Crystal record: LaAlSiO5 (C2/c)

LaAlSiO5 was modelled from LaAlGeO5 (C2/c) by replacing Ge by Si.

The geometry is from HSE06 (VASP, 520 eV cutoff) under symmetry constraints. Values from r2SCAN (VASP), the machine-learned potential SevenNet-l3i5+D3(BJ) and OFR2 (VASP) follow a separate relaxation.

Computing times, on virtual CPUs of a shared Intel Xeon server
Method | k-points | One run
HSE06 (VASP) | 3×3×3 | 13 min on 16 CPUs
r2SCAN (VASP) | 5×5×4 | 4.1 min on 8 CPUs
OFR2 (VASP) | 5×5×4 | 3 min on 6 CPUs
RS-DDH (VASP) | 3×3×2 | 3.3 min on 12 CPUs
HSE06+BSE (VASP) | 4×4×3 | 9.9 min on 16 CPUs
SevenNet-l3i5+D3(BJ) | n/a | 1.2 s on 1 CPU
One run is the wall time to compute the 16-atom cell from scratch, at fixed geometry with those k-points, plus any analysis of its bands, orbitals and charges, which differs between methods. One run of RS-DDH (VASP) leaves out the run for its permittivity. Semilocal runs correct the energies, forces and stresses of HSE06 (VASP) for a coarse k-mesh, and a single run's time leaves them out. The time of a method with +BSE in its name includes its semilocal bands and screening, but not the run whose gap it borrows.

OFR2 is an orbital-free form of r2SCAN, made for metals, which takes the density's Laplacian in place of the kinetic energy density. OFR2 typically makes a semiconductor's gap 1.0 eV too narrow. The HSE06 k-mesh is coarse, which can put its gap about 0.05 eV off.

The crystal is monoclinic (C2/c). Its primitive cell in fractional coordinates:
a, b, c = 5.489, 5.489, 6.759 Å; α, β, γ = 102.37°, 102.37°, 106.11°
O 0.9339 0.0661 0.75
O 0.0661 0.9339 0.25
O 0.8969 0.3053 0.1112
O 0.1031 0.6947 0.8888
O 0.6947 0.1031 0.3888
O 0.3053 0.8969 0.6112
O 0.7551 0.6033 0.4169
O 0.2449 0.3967 0.5831
O 0.3967 0.2449 0.0831
O 0.6033 0.7551 0.9169
Al 0 0 0.5
Al 0 0 0
Si 0.3127 0.6873 0.75
Si 0.6873 0.3127 0.25
La 0.6698 0.3302 0.75
La 0.3302 0.6698 0.25

La has 7 O at 2.32 to 2.54 Å; Al has 6 O at 1.79 to 2.10 Å; Si has 4 O at 1.64 Å.

At 0 K, PBEsol in the program VASP finds it unstable against strain.

Band gap (eV): HSE06 gives 6.87, r2SCAN gives 5.47, OFR2 gives 5.03
Formation energy (eV/atom): HSE06 gives −3.306, r2SCAN gives −3.456, SevenNet-l3i5+D3(BJ) gives −3.218, OFR2 gives −3.202
Volume per atom (Å³): HSE06 gives 11.43, r2SCAN gives 11.45, SevenNet-l3i5+D3(BJ) gives 11.46, OFR2 gives 11.37

In HSE06 the gap is indirect. rSCAN in the program GPAW has no result, as it didn't converge within the allowed steps.